Relaxed structures: Ti2CuAl3

Shear strain was applied to Ti2CuAl3 between [11-20] and [0001]. The strain is the decrease of the right angle between them, in hundredths of a radian. Indices refer to the conventional cell of the ordered crystal (P63/mmc). Only the atoms relaxed in the strained cells.

Ti2CuAl3 (P63/mmc), +1.2% shear strain between [11-20] and [0001], spin-polarized, relaxed in PBEsol:
{"group": "C2/c", "cell": {"a": 5.129, "b": 8.884, "c": 7.828, "beta": 90.69}, "sites": [["Al", "4e", 0, 0.1697, 0.25], ["Al", "8f", 0.2455, 0.4152, 0.2495], ["Cu", "4a", 0, 0, 0], ["Ti", "8f", 0.0007, 0.3333, 0.9288]]}

Ti2CuAl3 (P63/mmc), +1.2% shear strain between [11-20] and [0001], spin-polarized, relaxed in r2SCAN (doubtful):
{"group": "C2/c", "cell": {"a": 5.154, "b": 8.926, "c": 7.875, "beta": 90.69}, "sites": [["Al", "4e", 0, 0.1693, 0.25], ["Al", "8f", 0.246, 0.4153, 0.2496], ["Cu", "4a", 0, 0, 0], ["Ti", "8f", 0.0007, 0.3333, 0.9291]]}

Ti2CuAl3 (P63/mmc), +1.2% shear strain between [11-20] and [0001], spin-polarized, relaxed in HSE06 (doubtful):
{"group": "C2/c", "cell": {"a": 5.169, "b": 8.952, "c": 7.86, "beta": 90.69}, "sites": [["Al", "4e", 0, 0.1697, 0.25], ["Al", "8f", 0.2454, 0.4152, 0.2495], ["Cu", "4a", 0, 0, 0], ["Ti", "8f", 0.0008, 0.3333, 0.9269]]}

Ti2CuAl3 (P63/mmc), +2.4% shear strain between [11-20] and [0001], spin-polarized, relaxed in PBEsol:
{"group": "C2/c", "cell": {"a": 5.129, "b": 8.884, "c": 7.828, "beta": 91.38}, "sites": [["Al", "4e", 0, 0.1697, 0.25], ["Al", "8f", 0.2455, 0.4152, 0.249], ["Cu", "4a", 0, 0, 0], ["Ti", "8f", 0.0014, 0.3333, 0.9287]]}

Ti2CuAl3 (P63/mmc), +2.4% shear strain between [11-20] and [0001], spin-polarized, relaxed in r2SCAN (doubtful):
{"group": "C2/c", "cell": {"a": 5.154, "b": 8.926, "c": 7.875, "beta": 91.38}, "sites": [["Al", "4e", 0, 0.1693, 0.25], ["Al", "8f", 0.246, 0.4154, 0.2491], ["Cu", "4a", 0, 0, 0], ["Ti", "8f", 0.0015, 0.3333, 0.9291]]}

Ti2CuAl3 (P63/mmc), +2.4% shear strain between [11-20] and [0001], spin-polarized, relaxed in HSE06 (doubtful):
{"group": "C2/c", "cell": {"a": 5.169, "b": 8.952, "c": 7.86, "beta": 91.38}, "sites": [["Al", "4e", 0, 0.1697, 0.25], ["Al", "8f", 0.2454, 0.4152, 0.2489], ["Cu", "4a", 0, 0, 0], ["Ti", "8f", 0.0017, 0.3333, 0.9269]]}

Ti2CuAl3 (P63/mmc), +3.6% shear strain between [11-20] and [0001], spin-polarized, relaxed in PBEsol:
{"group": "C2/c", "cell": {"a": 5.13, "b": 8.884, "c": 7.829, "beta": 92.06}, "sites": [["Al", "4e", 0, 0.1697, 0.25], ["Al", "8f", 0.2454, 0.4153, 0.2485], ["Cu", "4a", 0, 0, 0], ["Ti", "8f", 0.0022, 0.3332, 0.9286]]}

Ti2CuAl3 (P63/mmc), +3.6% shear strain between [11-20] and [0001], spin-polarized, relaxed in r2SCAN (doubtful):
{"group": "C2/c", "cell": {"a": 5.154, "b": 8.926, "c": 7.876, "beta": 92.06}, "sites": [["Al", "4e", 0, 0.1693, 0.25], ["Al", "8f", 0.246, 0.4154, 0.2487], ["Cu", "4a", 0, 0, 0], ["Ti", "8f", 0.0023, 0.3332, 0.929]]}

Ti2CuAl3 (P63/mmc), +3.6% shear strain between [11-20] and [0001], spin-polarized, relaxed in HSE06 (doubtful):
{"group": "C2/c", "cell": {"a": 5.17, "b": 8.952, "c": 7.861, "beta": 92.06}, "sites": [["Al", "4e", 0, 0.1697, 0.25], ["Al", "8f", 0.2454, 0.4152, 0.2484], ["Cu", "4a", 0, 0, 0], ["Ti", "8f", 0.0025, 0.3332, 0.9269]]}
